Computed properties of Ti2PtNiSn2 (R3m)

This crystal was built from Zr2PtNiSn2 (R3m; itself made from ZrNiSn by substitution) by replacing Zr by Ti.

The geometry is from PBEsol (VASP, 450 eV cutoff) under symmetry constraints. Values from the machine-learned potential MACE-MPA-0 follow a separate relaxation.

Computing times, on virtual CPUs of a shared server
Method | k-points | One run
PBEsol (VASP) | 7×7×7 | 2.3 min on 1 CPU
MACE-MPA-0 | n/a | under 1 s on 1 CPU
One run is the wall time to compute the 6-atom cell from scratch, at fixed geometry with those k-points, plus any analysis of its bands, orbitals and charges, which differs between methods.

The properties listed below are for a state with no moment on Ni. Spin-orbit coupling is left out of the properties listed below, though the crystal holds Pt.

Property | PBEsol | MACE-MPA-0
Band gap (eV) | 0.62 | n/a
Formation energy (eV/atom) | −0.713 | −0.672
Volume per atom (Å³) | 18.18 | 18.88
Bulk modulus (GPa) | n/a | 130
Harmonic-mean electron mass (m_e) | 1.378 | n/a

In PBEsol the gap is indirect; the valence edge is mainly Ti d; the conduction edge is mainly Ti d, Pt d and Ni d.

At 0 K, MACE-MPA-0 finds no imaginary vibration in a supercell of 24 atoms.

The crystal is trigonal (R3m). Its primitive cell in JSON:
{"lattice_angstrom": [[2.1268, -3.6838, 0.0], [-4.2537, 0.0, 0.0], [0.0, 2.4559, -6.9598]], "species": ["Ni", "Ti", "Ti", "Sn", "Sn", "Pt"], "fractional": [[0.2476, 0.6238, 0.8714], [0.9953, 0.9976, 0.9929], [0.0062, 0.5031, 0.5094], [0.4894, 0.7447, 0.2342], [0.509, 0.2545, 0.7635], [0.2524, 0.1262, 0.3786]]}